Orthorhombic InAl2B3N6 from first principles

This crystal was modelled from GaAl2B3N6 (Amm2; itself made from BN by substitution) by replacing Ga by In.

Method
We optimised the atoms and lattice with plane-wave PBE+D3(BJ) in VASP, keeping the symmetry. We then ran the hybrid HSE06@PBE (GPAW) on the result. For comparison we relaxed it with the machine-learned potential PET-OMAD-S+D3(BJ).

Computing times, on virtual CPUs of a shared server
Method | k-points | One run
PBE+D3(BJ) (VASP) | 11×11×6 | not given
r2SCAN+D3(BJ) (VASP) | 11×11×6 | not given
HSE06@PBE (GPAW) | 6×6×3 | 15 min on 6 CPUs
PET-OMAD-S+D3(BJ) | n/a | under 1 s on 1 CPU
One run is the wall time to compute the 12-atom cell from scratch, at fixed geometry with those k-points, plus any analysis of its bands, orbitals and charges, which differs between methods.

A machine-learned potential finds that this structure, once disturbed, distorts and gains at least 381 meV per atom.

Structure
The crystal is orthorhombic, Amm2 (No. 38), with a = 5.618 Å, b = 2.834 Å, c = 15.672 Å. Its sites are B 2a (0, 0, 0.0557), 2a (0, 0, 0.7058), 2b (1/2, 0, 0.2786); N 2a (0, 0, 0.6060), 2b (1/2, 0, 0.0731), 2a (0, 0, 0.2523), 2b (1/2, 0, 0.7412), 2a (0, 0, 0.9576), 2b (1/2, 0, 0.3670); Al 2b (1/2, 0, 0.6311), 2a (0, 0, 0.3793); In 2b (1/2, 0, 0.9523).

Properties
Property | PBE+D3(BJ) | HSE06@PBE | PET-OMAD-S+D3(BJ)
Band gap (eV) | 1.63 | 2.98 | n/a
Formation energy (eV/atom) | −0.428 | n/a | −0.511
Volume per atom (Å³) | 10.40 | n/a | 9.69
Harmonic-mean electron mass (m_e) | 0.460 | n/a | n/a

In PBE+D3(BJ) the gap is direct; the valence edge is mainly N p; the conduction edge is mainly N s and N p.

Stability
At 0 K, PET-OMAD-S+D3(BJ) finds it unstable, with imaginary vibration at the zone centre (down to 383i cm⁻¹).